Relaxed structures: ScCo2Sn

Hydrostatic pressure was applied to ScCo2Sn. The atoms and the lattice relaxed at each pressure.

ScCo2Sn (Fm-3m), spin-polarized, relaxed in optB86b-vdW (VASP):
{"group": "Fm-3m", "cell": {"a": 6.158}, "sites": [["Co", "8c", 0.25, 0.25, 0.25], ["Sc", "4a", 0, 0, 0], ["Sn", "4b", 0, 0, 0.5]]}

ScCo2Sn (Fm-3m), spin-polarized, relaxed in OFR2 (VASP):
{"group": "Fm-3m", "cell": {"a": 6.133}, "sites": [["Co", "8c", 0.25, 0.25, 0.25], ["Sc", "4a", 0, 0, 0], ["Sn", "4b", 0, 0, 0.5]]}

ScCo2Sn (Fm-3m), spin-polarized, relaxed in vdW-DF-C09 (SIESTA):
{"group": "Fm-3m", "cell": {"a": 6.13}, "sites": [["Co", "8c", 0.25, 0.25, 0.25], ["Sc", "4a", 0, 0, 0], ["Sn", "4b", 0, 0, 0.5]]}

ScCo2Sn (Fm-3m), at 5 GPa, spin-polarized, relaxed in r2SCAN (our DFT code):
{"group": "Fm-3m", "cell": {"a": 6.111}, "sites": [["Co", "8c", 0.25, 0.25, 0.25], ["Sc", "4a", 0, 0, 0], ["Sn", "4b", 0, 0, 0.5]]}

ScCo2Sn (Fm-3m), at 5 GPa, spin-polarized, relaxed in PBEsol (our DFT code):
{"group": "Fm-3m", "cell": {"a": 6.057}, "sites": [["Co", "8c", 0.25, 0.25, 0.25], ["Sc", "4a", 0, 0, 0], ["Sn", "4b", 0, 0, 0.5]]}

ScCo2Sn (Fm-3m), at 5 GPa, spin-polarized, relaxed in OFR2 (VASP):
{"group": "Fm-3m", "cell": {"a": 6.071}, "sites": [["Co", "8c", 0.25, 0.25, 0.25], ["Sc", "4a", 0, 0, 0], ["Sn", "4b", 0, 0, 0.5]]}

ScCo2Sn (Fm-3m), at 5 GPa, spin-polarized, relaxed in HISS (our DFT code) (doubtful):
{"group": "Fm-3m", "cell": {"a": 6.307}, "sites": [["Co", "8c", 0.25, 0.25, 0.25], ["Sc", "4a", 0, 0, 0], ["Sn", "4b", 0, 0, 0.5]]}

ScCo2Sn (Fm-3m), at 5 GPa, spin-polarized, relaxed in HSE06 (our DFT code) (doubtful):
{"group": "Fm-3m", "cell": {"a": 6.287}, "sites": [["Co", "8c", 0.25, 0.25, 0.25], ["Sc", "4a", 0, 0, 0], ["Sn", "4b", 0, 0, 0.5]]}

ScCo2Sn (Fm-3m), at 10 GPa, spin-polarized, relaxed in r2SCAN (our DFT code):
{"group": "Fm-3m", "cell": {"a": 6.053}, "sites": [["Co", "8c", 0.25, 0.25, 0.25], ["Sc", "4a", 0, 0, 0], ["Sn", "4b", 0, 0, 0.5]]}

ScCo2Sn (Fm-3m), at 10 GPa, spin-polarized, relaxed in PBEsol (our DFT code):
{"group": "Fm-3m", "cell": {"a": 6.004}, "sites": [["Co", "8c", 0.25, 0.25, 0.25], ["Sc", "4a", 0, 0, 0], ["Sn", "4b", 0, 0, 0.5]]}

ScCo2Sn (Fm-3m), at 10 GPa, spin-polarized, relaxed in OFR2 (VASP):
{"group": "Fm-3m", "cell": {"a": 6.018}, "sites": [["Co", "8c", 0.25, 0.25, 0.25], ["Sc", "4a", 0, 0, 0], ["Sn", "4b", 0, 0, 0.5]]}

ScCo2Sn (Fm-3m), at 10 GPa, spin-polarized, relaxed in HISS (our DFT code) (doubtful):
{"group": "Fm-3m", "cell": {"a": 6.227}, "sites": [["Co", "8c", 0.25, 0.25, 0.25], ["Sc", "4a", 0, 0, 0], ["Sn", "4b", 0, 0, 0.5]]}

ScCo2Sn (Fm-3m), at 10 GPa, spin-polarized, relaxed in HSE06 (our DFT code) (doubtful):
{"group": "Fm-3m", "cell": {"a": 6.198}, "sites": [["Co", "8c", 0.25, 0.25, 0.25], ["Sc", "4a", 0, 0, 0], ["Sn", "4b", 0, 0, 0.5]]}

ScCo2Sn (Fm-3m), at 15 GPa, spin-polarized, relaxed in r2SCAN (our DFT code):
{"group": "Fm-3m", "cell": {"a": 6.003}, "sites": [["Co", "8c", 0.25, 0.25, 0.25], ["Sc", "4a", 0, 0, 0], ["Sn", "4b", 0, 0, 0.5]]}

ScCo2Sn (Fm-3m), at 15 GPa, spin-polarized, relaxed in PBEsol (our DFT code):
{"group": "Fm-3m", "cell": {"a": 5.957}, "sites": [["Co", "8c", 0.25, 0.25, 0.25], ["Sc", "4a", 0, 0, 0], ["Sn", "4b", 0, 0, 0.5]]}

ScCo2Sn (Fm-3m), at 15 GPa, spin-polarized, relaxed in OFR2 (VASP):
{"group": "Fm-3m", "cell": {"a": 5.97}, "sites": [["Co", "8c", 0.25, 0.25, 0.25], ["Sc", "4a", 0, 0, 0], ["Sn", "4b", 0, 0, 0.5]]}

ScCo2Sn (Fm-3m), at 15 GPa, spin-polarized, relaxed in HISS (our DFT code) (doubtful):
{"group": "Fm-3m", "cell": {"a": 6.159}, "sites": [["Co", "8c", 0.25, 0.25, 0.25], ["Sc", "4a", 0, 0, 0], ["Sn", "4b", 0, 0, 0.5]]}

ScCo2Sn (Fm-3m), at 15 GPa, spin-polarized, relaxed in HSE06 (our DFT code) (doubtful):
{"group": "Fm-3m", "cell": {"a": 6.082}, "sites": [["Co", "8c", 0.25, 0.25, 0.25], ["Sc", "4a", 0, 0, 0], ["Sn", "4b", 0, 0, 0.5]]}

ScCo2Sn (Fm-3m), at 20 GPa, spin-polarized, relaxed in r2SCAN (our DFT code):
{"group": "Fm-3m", "cell": {"a": 5.957}, "sites": [["Co", "8c", 0.25, 0.25, 0.25], ["Sc", "4a", 0, 0, 0], ["Sn", "4b", 0, 0, 0.5]]}

ScCo2Sn (Fm-3m), at 20 GPa, spin-polarized, relaxed in PBEsol (our DFT code):
{"group": "Fm-3m", "cell": {"a": 5.914}, "sites": [["Co", "8c", 0.25, 0.25, 0.25], ["Sc", "4a", 0, 0, 0], ["Sn", "4b", 0, 0, 0.5]]}

ScCo2Sn (Fm-3m), at 20 GPa, spin-polarized, relaxed in optB86b-vdW (VASP):
{"group": "Fm-3m", "cell": {"a": 5.945}, "sites": [["Co", "8c", 0.25, 0.25, 0.25], ["Sc", "4a", 0, 0, 0], ["Sn", "4b", 0, 0, 0.5]]}

ScCo2Sn (Fm-3m), at 20 GPa, spin-polarized, relaxed in OFR2 (VASP):
{"group": "Fm-3m", "cell": {"a": 5.927}, "sites": [["Co", "8c", 0.25, 0.25, 0.25], ["Sc", "4a", 0, 0, 0], ["Sn", "4b", 0, 0, 0.5]]}

ScCo2Sn (Fm-3m), at 20 GPa, spin-polarized, relaxed in HISS (our DFT code) (doubtful):
{"group": "Fm-3m", "cell": {"a": 6.091}, "sites": [["Co", "8c", 0.25, 0.25, 0.25], ["Sc", "4a", 0, 0, 0], ["Sn", "4b", 0, 0, 0.5]]}

ScCo2Sn (Fm-3m), at 20 GPa, spin-polarized, relaxed in HSE06 (our DFT code):
{"group": "Fm-3m", "cell": {"a": 5.986}, "sites": [["Co", "8c", 0.25, 0.25, 0.25], ["Sc", "4a", 0, 0, 0], ["Sn", "4b", 0, 0, 0.5]]}

ScCo2Sn (Fm-3m), at 20 GPa, spin-polarized, relaxed in vdW-DF-C09 (SIESTA):
{"group": "Fm-3m", "cell": {"a": 5.93}, "sites": [["Co", "8c", 0.25, 0.25, 0.25], ["Sc", "4a", 0, 0, 0], ["Sn", "4b", 0, 0, 0.5]]}
